Relaxed structures: CuBSSe

In CuBSSe, one B atom in 10 was replaced by Al, Si or Ga. All runs used one cell of 40 atoms, in which the atoms and the lattice relaxed.

CuBSSe (I212121), relaxed in r2SCAN+rVV10:
{"group": "I2_12_12_1", "cell": {"a": 5.013, "b": 5.221, "c": 9.327}, "sites": [["B", "4c", 0, 0.25, 0.8818], ["Cu", "4c", 0, 0.25, 0.3924], ["S", "4b", 0.25, 0.0587, 0], ["Se", "4a", 0.2101, 0.5, 0.75]]}

Al substituting for B in CuBSSe (I212121), 1 in 10, relaxed in r2SCAN:
{"group": "C2", "cell": {"a": 16.097, "b": 9.52, "c": 11.411, "beta": 133.57}, "sites": [["Al", "2b", 0, 0.6813, 0.5], ["B", "2a", 0, 0.4171, 0], ["B", "4c", 0.1025, 0.1804, 0.9039], ["B", "4c", 0.1067, 0.9275, 0.4008], ["B", "4c", 0.1987, 0.6829, 0.3003], ["B", "4c", 0.2053, 0.4094, 0.8103], ["Cu", "2a", 0, 0.9091, 0], ["Cu", "2b", 0, 0.1911, 0.5], ["Cu", "4c", 0.0946, 0.6892, 0.8986], ["Cu", "4c", 0.1028, 0.4015, 0.4025], ["Cu", "4c", 0.1942, 0.1949, 0.2924], ["Cu", "4c", 0.2001, 0.9161, 0.8033], ["S", "4c", 0.0231, 0.2987, 0.1603], ["S", "4c", 0.0741, 0.8029, 0.2355], ["S", "4c", 0.1412, 0.819, 0.5715], ["S", "4c", 0.1757, 0.2966, 0.6395], ["S", "4c", 0.2332, 0.2929, 0.9745], ["Se", "4c", 0.0393, 0.0527, 0.7077], ["Se", "4c", 0.0648, 0.5307, 0.7112], ["Se", "4c", 0.1405, 0.5508, 0.1096], ["Se", "4c", 0.1584, 0.0478, 0.0921], ["Se", "4c", 0.2462, 0.0566, 0.5058]]}

Al substituting for B in CuBSSe (I212121), 1 in 10, relaxed in PBEsol:
{"group": "C2", "cell": {"a": 15.927, "b": 9.499, "c": 11.29, "beta": 133.47}, "sites": [["Al", "2b", 0, 0.6813, 0.5], ["B", "2a", 0, 0.4173, 0], ["B", "4c", 0.1028, 0.1805, 0.9041], ["B", "4c", 0.1067, 0.9281, 0.4003], ["B", "4c", 0.1986, 0.6826, 0.3003], ["B", "4c", 0.2058, 0.4092, 0.8107], ["Cu", "2a", 0, 0.9081, 0], ["Cu", "2b", 0, 0.1926, 0.5], ["Cu", "4c", 0.0945, 0.6899, 0.8981], ["Cu", "4c", 0.1028, 0.3996, 0.4028], ["Cu", "4c", 0.1941, 0.1961, 0.2925], ["Cu", "4c", 0.1999, 0.9155, 0.8029], ["S", "4c", 0.0233, 0.2986, 0.1608], ["S", "4c", 0.0736, 0.803, 0.2347], ["S", "4c", 0.1424, 0.8201, 0.5727], ["S", "4c", 0.1752, 0.2963, 0.6389], ["S", "4c", 0.2342, 0.2929, 0.976], ["Se", "4c", 0.0395, 0.0529, 0.7072], ["Se", "4c", 0.0646, 0.5296, 0.7124], ["Se", "4c", 0.1408, 0.5509, 0.1092], ["Se", "4c", 0.158, 0.0479, 0.0927], ["Se", "4c", 0.2472, 0.0565, 0.5056]]}

Al substituting for B in CuBSSe (I212121), 1 in 10, relaxed in r2SCAN+rVV10:
{"group": "C2", "cell": {"a": 16.035, "b": 9.493, "c": 11.367, "beta": 133.54}, "sites": [["Al", "2b", 0, 0.6812, 0.5], ["B", "2a", 0, 0.4173, 0], ["B", "4c", 0.1026, 0.1804, 0.9039], ["B", "4c", 0.1067, 0.9278, 0.4007], ["B", "4c", 0.1987, 0.6827, 0.3003], ["B", "4c", 0.2054, 0.4094, 0.8104], ["Cu", "2a", 0, 0.9088, 0], ["Cu", "2b", 0, 0.1915, 0.5], ["Cu", "4c", 0.0945, 0.6895, 0.8985], ["Cu", "4c", 0.1028, 0.4009, 0.4025], ["Cu", "4c", 0.1942, 0.1952, 0.2923], ["Cu", "4c", 0.2001, 0.9159, 0.8033], ["S", "4c", 0.0232, 0.2986, 0.1605], ["S", "4c", 0.074, 0.803, 0.2353], ["S", "4c", 0.1414, 0.8192, 0.5718], ["S", "4c", 0.1755, 0.2965, 0.6392], ["S", "4c", 0.2335, 0.2928, 0.975], ["Se", "4c", 0.0394, 0.0527, 0.7075], ["Se", "4c", 0.0647, 0.5306, 0.7113], ["Se", "4c", 0.1406, 0.5508, 0.1095], ["Se", "4c", 0.1583, 0.0478, 0.0923], ["Se", "4c", 0.2465, 0.0566, 0.5057]]}

Si substituting for B in CuBSSe (I212121), 1 in 10, relaxed in r2SCAN:
{"group": "C2", "cell": {"a": 16.063, "b": 9.495, "c": 11.365, "beta": 133.32}, "sites": [["B", "2a", 0, 0.4172, 0], ["B", "4c", 0.1022, 0.1817, 0.9032], ["B", "4c", 0.1062, 0.9243, 0.4001], ["B", "4c", 0.199, 0.6833, 0.3003], ["B", "4c", 0.2065, 0.407, 0.809], ["Cu", "2a", 0, 0.9082, 0], ["Cu", "2b", 0, 0.1916, 0.5], ["Cu", "4c", 0.0954, 0.6906, 0.8972], ["Cu", "4c", 0.1021, 0.4031, 0.4027], ["Cu", "4c", 0.1924, 0.194, 0.2923], ["Cu", "4c", 0.1994, 0.9147, 0.8031], ["S", "4c", 0.0229, 0.3003, 0.1612], ["S", "4c", 0.0741, 0.8014, 0.2355], ["S", "4c", 0.1427, 0.8156, 0.5742], ["S", "4c", 0.1754, 0.2964, 0.6387], ["S", "4c", 0.2319, 0.2942, 0.9724], ["Se", "4c", 0.0389, 0.0518, 0.707], ["Se", "4c", 0.0639, 0.5349, 0.705], ["Se", "4c", 0.1407, 0.5504, 0.1088], ["Se", "4c", 0.158, 0.0481, 0.0917], ["Se", "4c", 0.2455, 0.0549, 0.5067], ["Si", "2b", 0, 0.6895, 0.5]]}

Si substituting for B in CuBSSe (I212121), 1 in 10, relaxed in PBEsol:
{"group": "C2", "cell": {"a": 15.886, "b": 9.472, "c": 11.244, "beta": 133.19}, "sites": [["B", "2a", 0, 0.4175, 0], ["B", "4c", 0.1024, 0.182, 0.9034], ["B", "4c", 0.1059, 0.9248, 0.3994], ["B", "4c", 0.1992, 0.6831, 0.3004], ["B", "4c", 0.2066, 0.4075, 0.809], ["Cu", "2a", 0, 0.907, 0], ["Cu", "2b", 0, 0.1932, 0.5], ["Cu", "4c", 0.0954, 0.6918, 0.8969], ["Cu", "4c", 0.1025, 0.4009, 0.4029], ["Cu", "4c", 0.1924, 0.1951, 0.2926], ["Cu", "4c", 0.1989, 0.9134, 0.802], ["S", "4c", 0.0231, 0.3004, 0.1617], ["S", "4c", 0.0736, 0.8015, 0.2345], ["S", "4c", 0.1437, 0.8161, 0.575], ["S", "4c", 0.1747, 0.2963, 0.6379], ["S", "4c", 0.2327, 0.2944, 0.9736], ["Se", "4c", 0.0392, 0.052, 0.7066], ["Se", "4c", 0.0635, 0.5338, 0.7063], ["Se", "4c", 0.1411, 0.5505, 0.1084], ["Se", "4c", 0.1576, 0.0483, 0.0922], ["Se", "4c", 0.2462, 0.0547, 0.5066], ["Si", "2b", 0, 0.6891, 0.5]]}

Si substituting for B in CuBSSe (I212121), 1 in 10, relaxed in r2SCAN+rVV10:
{"group": "C2", "cell": {"a": 15.995, "b": 9.465, "c": 11.321, "beta": 133.28}, "sites": [["B", "2a", 0, 0.4174, 0], ["B", "4c", 0.1021, 0.1816, 0.9031], ["B", "4c", 0.106, 0.9245, 0.3997], ["B", "4c", 0.1992, 0.6831, 0.3004], ["B", "4c", 0.2064, 0.4074, 0.8087], ["Cu", "2a", 0, 0.9077, 0], ["Cu", "2b", 0, 0.1921, 0.5], ["Cu", "4c", 0.0955, 0.6912, 0.8974], ["Cu", "4c", 0.1022, 0.4024, 0.4027], ["Cu", "4c", 0.1927, 0.1943, 0.2925], ["Cu", "4c", 0.1993, 0.9143, 0.8031], ["S", "4c", 0.0232, 0.3003, 0.1616], ["S", "4c", 0.074, 0.8014, 0.2352], ["S", "4c", 0.1424, 0.8155, 0.5742], ["S", "4c", 0.1751, 0.2964, 0.6383], ["S", "4c", 0.2319, 0.2942, 0.9724], ["Se", "4c", 0.039, 0.0518, 0.7069], ["Se", "4c", 0.0636, 0.5351, 0.7052], ["Se", "4c", 0.1409, 0.5504, 0.1087], ["Se", "4c", 0.1579, 0.0481, 0.0919], ["Se", "4c", 0.2457, 0.0548, 0.5067], ["Si", "2b", 0, 0.6892, 0.5]]}

Ga substituting for B in CuBSSe (I212121), 1 in 10, relaxed in r2SCAN:
{"group": "C2", "cell": {"a": 16.097, "b": 9.523, "c": 11.414, "beta": 133.54}, "sites": [["B", "2a", 0, 0.4171, 0], ["B", "4c", 0.1026, 0.1802, 0.9042], ["B", "4c", 0.1066, 0.9272, 0.4012], ["B", "4c", 0.1984, 0.6829, 0.3002], ["B", "4c", 0.2053, 0.4094, 0.8101], ["Cu", "2a", 0, 0.909, 0], ["Cu", "2b", 0, 0.1912, 0.5], ["Cu", "4c", 0.095, 0.6895, 0.8991], ["Cu", "4c", 0.1032, 0.4001, 0.4027], ["Cu", "4c", 0.1945, 0.1955, 0.2933], ["Cu", "4c", 0.2008, 0.9177, 0.8047], ["Ga", "2b", 0, 0.6796, 0.5], ["S", "4c", 0.023, 0.2983, 0.1598], ["S", "4c", 0.074, 0.8029, 0.2358], ["S", "4c", 0.1425, 0.8208, 0.5735], ["S", "4c", 0.1758, 0.2963, 0.6396], ["S", "4c", 0.2332, 0.2931, 0.9746], ["Se", "4c", 0.0393, 0.0529, 0.7078], ["Se", "4c", 0.0645, 0.5292, 0.7127], ["Se", "4c", 0.1401, 0.5512, 0.1095], ["Se", "4c", 0.1587, 0.0479, 0.0927], ["Se", "4c", 0.2464, 0.0563, 0.506]]}

Ga substituting for B in CuBSSe (I212121), 1 in 10, relaxed in PBEsol:
{"group": "C2", "cell": {"a": 15.924, "b": 9.501, "c": 11.291, "beta": 133.43}, "sites": [["B", "2a", 0, 0.4174, 0], ["B", "4c", 0.103, 0.1803, 0.9046], ["B", "4c", 0.1065, 0.9277, 0.4008], ["B", "4c", 0.1984, 0.6825, 0.3004], ["B", "4c", 0.2057, 0.4094, 0.8104], ["Cu", "2a", 0, 0.9079, 0], ["Cu", "2b", 0, 0.1927, 0.5], ["Cu", "4c", 0.0949, 0.6904, 0.8987], ["Cu", "4c", 0.1033, 0.3978, 0.4028], ["Cu", "4c", 0.1943, 0.1968, 0.2936], ["Cu", "4c", 0.2006, 0.9172, 0.8044], ["Ga", "2b", 0, 0.6793, 0.5], ["S", "4c", 0.0231, 0.2982, 0.1602], ["S", "4c", 0.0735, 0.803, 0.235], ["S", "4c", 0.1436, 0.8217, 0.5749], ["S", "4c", 0.1754, 0.296, 0.639], ["S", "4c", 0.2342, 0.2932, 0.9761], ["Se", "4c", 0.0396, 0.0532, 0.7074], ["Se", "4c", 0.0641, 0.5281, 0.7139], ["Se", "4c", 0.1404, 0.5514, 0.109], ["Se", "4c", 0.1583, 0.0481, 0.0935], ["Se", "4c", 0.2473, 0.0561, 0.5059]]}

Ga substituting for B in CuBSSe (I212121), 1 in 10, relaxed in r2SCAN+rVV10:
{"group": "C2", "cell": {"a": 16.033, "b": 9.495, "c": 11.369, "beta": 133.5}, "sites": [["B", "2a", 0, 0.4173, 0], ["B", "4c", 0.1027, 0.1802, 0.9043], ["B", "4c", 0.1066, 0.9274, 0.4011], ["B", "4c", 0.1984, 0.6827, 0.3003], ["B", "4c", 0.2054, 0.4095, 0.8101], ["Cu", "2a", 0, 0.9088, 0], ["Cu", "2b", 0, 0.1915, 0.5], ["Cu", "4c", 0.0949, 0.6898, 0.8989], ["Cu", "4c", 0.1032, 0.3996, 0.4027], ["Cu", "4c", 0.1945, 0.1957, 0.2932], ["Cu", "4c", 0.2007, 0.9175, 0.8047], ["Ga", "2b", 0, 0.6795, 0.5], ["S", "4c", 0.0231, 0.2983, 0.1601], ["S", "4c", 0.0738, 0.803, 0.2356], ["S", "4c", 0.1426, 0.8209, 0.5739], ["S", "4c", 0.1756, 0.2962, 0.6394], ["S", "4c", 0.2335, 0.2931, 0.975], ["Se", "4c", 0.0393, 0.0529, 0.7076], ["Se", "4c", 0.0643, 0.5292, 0.7128], ["Se", "4c", 0.1402, 0.5512, 0.1093], ["Se", "4c", 0.1586, 0.0479, 0.0929], ["Se", "4c", 0.2467, 0.0563, 0.5059]]}
